Computed properties of PtNi7Ge7Si (Cm)

The starting structure is that of NiGe (Pnma), with 1/8 of the Ni replaced by Pt and 1/8 of the Ge replaced by Si in one ordered arrangement.

Structure relaxed by PBEsol in a DFT program. Relaxed separately: the machine-learned potential SevenNet-0.

Computing times, on virtual CPUs of a shared Intel Xeon (Granite Rapids) server
Method | k-points | One run
PBEsol | 5×5×6 | 3.9 min on 2 CPUs
r2SCAN | 5×5×6 | 2.1 min on 6 CPUs
SevenNet-0 | n/a | under 1 s on 1 CPU
One run is the wall time to compute the 16-atom cell from scratch, at fixed geometry with those k-points, plus any analysis of its bands, orbitals and charges, which differs between methods.

The density of states is a broadened average over interpolated bands, and can be 20% or more from the value at the Fermi level itself. The properties listed below are for a state with no moment on Ni.

Property | PBEsol | SevenNet-0
Formation energy (eV/atom) | −0.410 | −0.351
Volume per atom (Å³) | 13.36 | 13.84
Bulk modulus (GPa) | n/a | 138
Density of states within 0.4 eV of E_F (states/eV per atom) | 0.30 | n/a

It has no band gap in PBEsol.

At 0 K, SevenNet-0 finds no imaginary vibration in a supercell of 32 atoms.

The crystal is monoclinic (Cm). Its primitive cell in fractional coordinates:
a, b, c = 6.721, 6.721, 5.366 Å; α, β, γ = 90.07°, 90.07°, 61.85°
Si 0.8272 0.8272 0.3099
Ni 0.5312 0.5312 0.4914
Ni 0.9681 0.4756 0.5002
Ni 0.4695 0.4695 0.9934
Ni 0.0236 0.5388 0.0153
Ni 0.4756 0.9681 0.5002
Ni 0.9638 0.9638 0.0002
Ni 0.5388 0.0236 0.0153
Ge 0.6546 0.1728 0.6933
Ge 0.6717 0.6717 0.8018
Ge 0.8273 0.3394 0.178
Ge 0.3324 0.3324 0.3107
Ge 0.1728 0.6546 0.6933
Ge 0.1751 0.1751 0.8244
Ge 0.3394 0.8273 0.178
Pt 0.0288 0.0288 0.4947